Tetragonal SrAg2Te2 from first principles

The starting structure is a calculated one from the Alexandria database (agm002947530).

The geometry is from r2SCAN (VASP, 520 eV cutoff) under symmetry constraints. Single-point runs followed with the hybrid HSE06 (VASP). Values from PBEsol (VASP) and the machine-learned potential PET-OMAD-S follow a separate relaxation.

Computing times, on virtual CPUs of a shared Intel Xeon server
Method | k-points | One run
r2SCAN (VASP) | 10×10×10 | not given
r2SCAN (GPAW) | 10×10×10 | 12 min on 8 CPUs
PBEsol (VASP) | 10×10×10 | not given
revTPSS (VASP) | 10×10×10 | not given
HSE06 (VASP) | 5×5×5 | not given
HSE03 (VASP) | 5×5×5 | not given
PET-OMAD-S | n/a | under 1 s on 1 CPU
One run is the wall time to compute the 5-atom cell from scratch, at fixed geometry with those k-points, plus any analysis of its bands, orbitals and charges, which differs between methods.

Spin-orbit coupling is left out of the properties listed below, though the crystal holds Te.

The crystal is tetragonal (I4/mmm). Its primitive cell in POSCAR format:
SrAg2Te2
1.0
-4.2799 0 0
0 4.2799 0
2.1399 -2.1399 -7.6128
Sr Ag Te
1 2 2
Direct
0 0 0
0.75 0.25 0.5
0.25 0.75 0.5
0.62 0.62 0.24
0.38 0.38 0.76

Band gap (eV): r2SCAN gives 0.96, HSE06 gives 1.27, PBEsol gives 0.43
Formation energy (eV/atom): r2SCAN gives −0.801, PBEsol gives −0.666, PET-OMAD-S gives −0.660
Volume per atom (Å³): r2SCAN gives 27.89, PBEsol gives 26.49, PET-OMAD-S gives 26.56
Bulk modulus (GPa): PBEsol gives 50, PET-OMAD-S gives 50
Harmonic-mean electron mass (m_e): r2SCAN gives 0.238, PBEsol gives 0.202
Harmonic-mean hole mass (m_e): r2SCAN gives 0.44, PBEsol gives 0.39
Shear modulus (GPa): PBEsol gives 16, PET-OMAD-S gives 19
Debye temperature from elasticity (K): PBEsol gives 168, PET-OMAD-S gives 185

In r2SCAN the gap is nearly direct; the valence edge is mainly Te p and Ag d.

At 0 K, r2SCAN finds no imaginary vibration at the zone centre.